Crystal record: Pb7CaZr8O24 (Pm-3m)

This crystal was built from Sr7CaTi8O24 (Pm-3m) by replacing Ti by Zr, then replacing Sr by Pb.

The geometry is from PBE (VASP, 520 eV cutoff) under symmetry constraints. Values from the machine-learned potential MACE-MPA-0 follow a separate relaxation.

Computing times, on virtual CPUs of a shared server
Method | k-points | One run
PBE (VASP) | 3×3×3 | 4 min on 8 CPUs
MACE-MPA-0 | n/a | 1.1 s on 1 CPU
One run is the wall time to compute the 40-atom cell from scratch, at fixed geometry with those k-points, plus any analysis of its bands, orbitals and charges, which differs between methods.

A machine-learned potential finds that this structure, once disturbed, distorts and gains at least 58 meV per atom. Spin-orbit coupling is left out of the properties listed below, though the crystal holds Pb.

data_Pb7CaZr8O24
_symmetry_space_group_name_H-M 'Pm-3m'
_symmetry_Int_Tables_number 221
_cell_length_a 8.362
_cell_length_b 8.362
_cell_length_c 8.362
_cell_angle_alpha 90
_cell_angle_beta 90
_cell_angle_gamma 90
loop_
_atom_site_label
_atom_site_fract_x
_atom_site_fract_y
_atom_site_fract_z
O1 0.2539 0.2539 0.5
O2 0 0.2512 0.2512
Ca1 0.5 0.5 0.5
Zr1 0.2509 0.2509 0.2509
Pb1 0 0.5 0.5
Pb2 0 0 0.5
Pb3 0 0 0

Zr has 6 O at 2.08 to 2.10 Å.

Property | PBE | MACE-MPA-0
Band gap (eV) | 2.50 | n/a
Formation energy (eV/atom) | −2.547 | −2.625
Volume per atom (Å³) | 14.62 | 14.83
Harmonic-mean electron mass (m_e) | 0.339 | n/a

In PBE the gap is direct; the valence edge is mainly O p; the conduction edge is mainly Pb p.

At 0 K, MACE-MPA-0 finds it unstable, with imaginary vibration at the zone centre (down to 188i cm⁻¹).